Relaxed structures: RuSi

The amount of Pd in RuSi was varied, by putting it in place of one Ru atom in cells of 64, 32 and 16 atoms. In each cell the atoms and the lattice relaxed.

Pd substituting for Ru in RuSi (Pm-3m), 3.12% Pd, relaxed in PBEsol (VASP):
{"group": "Im-3m", "cell": {"a": 11.658}, "sites": [["Pd", "2a", 0, 0, 0], ["Ru", "6b", 0, 0, 0.5], ["Ru", "8c", 0.25, 0.25, 0.25], ["Ru", "12d", 0, 0.25, 0.5], ["Ru", "12e", 0, 0, 0.2483], ["Ru", "24h", 0, 0.2495, 0.2495], ["Si", "16f", 0.1277, 0.1277, 0.1277], ["Si", "48k", 0.1247, 0.3751, 0.3751]]}

Pd substituting for Ru in RuSi (Pm-3m), 6.25% Pd, relaxed in PBEsol (VASP):
{"group": "Fm-3m", "cell": {"a": 11.676}, "sites": [["Pd", "4a", 0, 0, 0], ["Ru", "4b", 0, 0, 0.5], ["Ru", "8c", 0.25, 0.25, 0.25], ["Ru", "24d", 0, 0.25, 0.25], ["Ru", "24e", 0, 0, 0.2497], ["Si", "32f", 0.1245, 0.1245, 0.3755], ["Si", "32f", 0.1271, 0.1271, 0.1271]]}

Pd substituting for Ru in RuSi (Pm-3m), 12.5% Pd, relaxed in PBEsol (VASP):
{"group": "Pm-3m", "cell": {"a": 5.85}, "sites": [["Pd", "1a", 0, 0, 0], ["Ru", "1b", 0.5, 0.5, 0.5], ["Ru", "3c", 0, 0.5, 0.5], ["Ru", "3d", 0, 0, 0.5], ["Si", "8g", 0.2524, 0.2524, 0.2524]]}
